Relaxed structures: PtCu6

One point defect at a time was put into PtCu6: Cu vacancy (site 3 of 3); Pt vacancy; C interstitial. The perfect cell has 35 atoms. Its lattice was held, and the atoms relaxed.

PtCu6 (I4/mmm), relaxed in PBEsol:
{"group": "I4/mmm", "cell": {"a": 2.7, "c": 22.891}, "sites": [["Cu", "4e", 0, 0, 0.0779], ["Cu", "4e", 0, 0, 0.2155], ["Cu", "4e", 0, 0, 0.3532], ["Pt", "2b", 0, 0, 0.5]]}

A neutral Cu vacancy (site 3 of 3) in PtCu6 (I4/mmm), 35-atom cell, relaxed in r2SCAN:
{"group": "I4", "cell": {"a": 6.097, "c": 22.713}, "sites": [["Cu", "2a", 0, 0, 0.2463], ["Cu", "2a", 0, 0, 0.385], ["Cu", "2a", 0, 0, 0.5201], ["Cu", "2a", 0, 0, 0.6779], ["Cu", "2a", 0, 0, 0.9534], ["Cu", "8c", 0.0888, 0.7014, 0.3155], ["Cu", "8c", 0.0978, 0.7133, 0.8809], ["Cu", "8c", 0.0978, 0.7142, 0.7507], ["Cu", "8c", 0.0993, 0.6955, 0.4508], ["Cu", "8c", 0.0994, 0.695, 0.1803], ["Cu", "8c", 0.1013, 0.6999, 0.0217], ["Pt", "2a", 0, 0, 0.1019], ["Pt", "8c", 0.1007, 0.7, 0.6002]]}

A neutral Cu vacancy (site 3 of 3) in PtCu6 (I4/mmm), 35-atom cell, relaxed in PBEsol:
{"group": "I4", "cell": {"a": 6.038, "c": 22.891}, "sites": [["Cu", "2a", 0, 0, 0.2462], ["Cu", "2a", 0, 0, 0.385], ["Cu", "2a", 0, 0, 0.5206], ["Cu", "2a", 0, 0, 0.6778], ["Cu", "2a", 0, 0, 0.9534], ["Cu", "8c", 0.0891, 0.7016, 0.3155], ["Cu", "8c", 0.0976, 0.7128, 0.8809], ["Cu", "8c", 0.0977, 0.7135, 0.7504], ["Cu", "8c", 0.0993, 0.6958, 0.4511], ["Cu", "8c", 0.0994, 0.6954, 0.1798], ["Cu", "8c", 0.1012, 0.7, 0.022], ["Pt", "2a", 0, 0, 0.1018], ["Pt", "8c", 0.1007, 0.7, 0.6002]]}

A neutral Pt vacancy in PtCu6 (I4/mmm), 35-atom cell, relaxed in r2SCAN:
{"group": "I4/m", "cell": {"a": 6.097, "c": 22.713}, "sites": [["Cu", "4e", 0, 0, 0.0777], ["Cu", "4e", 0, 0, 0.2145], ["Cu", "4e", 0, 0, 0.3527], ["Cu", "16i", 0.0984, 0.7112, 0.4244], ["Cu", "16i", 0.0995, 0.6976, 0.1452], ["Cu", "16i", 0.1011, 0.6992, 0.2846], ["Pt", "8h", 0.0995, 0.6959, 0]]}

A neutral Pt vacancy in PtCu6 (I4/mmm), 35-atom cell, relaxed in PBEsol:
{"group": "I4/m", "cell": {"a": 6.038, "c": 22.891}, "sites": [["Cu", "4e", 0, 0, 0.0772], ["Cu", "4e", 0, 0, 0.2146], ["Cu", "4e", 0, 0, 0.353], ["Cu", "16i", 0.0982, 0.7102, 0.4246], ["Cu", "16i", 0.0996, 0.698, 0.1451], ["Cu", "16i", 0.101, 0.6993, 0.2847], ["Pt", "8h", 0.1007, 0.6961, 0]]}

A neutral C interstitial in PtCu6 (I4/mmm), 35-atom cell, relaxed in r2SCAN:
{"group": "I4/m", "cell": {"a": 6.097, "c": 22.713}, "sites": [["C", "2a", 0, 0, 0], ["Cu", "4e", 0, 0, 0.087], ["Cu", "4e", 0, 0, 0.2145], ["Cu", "4e", 0, 0, 0.3503], ["Cu", "16i", 0.0995, 0.7039, 0.4189], ["Cu", "16i", 0.1001, 0.702, 0.2831], ["Cu", "16i", 0.1005, 0.694, 0.1499], ["Pt", "2b", 0, 0, 0.5], ["Pt", "8h", 0.1025, 0.6909, 0]]}

A neutral C interstitial in PtCu6 (I4/mmm), 35-atom cell, relaxed in PBEsol:
{"group": "I4/m", "cell": {"a": 6.038, "c": 22.891}, "sites": [["C", "2a", 0, 0, 0], ["Cu", "4e", 0, 0, 0.086], ["Cu", "4e", 0, 0, 0.2145], ["Cu", "4e", 0, 0, 0.3508], ["Cu", "16i", 0.0997, 0.7036, 0.4193], ["Cu", "16i", 0.1001, 0.7019, 0.2833], ["Cu", "16i", 0.1005, 0.6945, 0.1495], ["Pt", "2b", 0, 0, 0.5], ["Pt", "8h", 0.1032, 0.6904, 0]]}
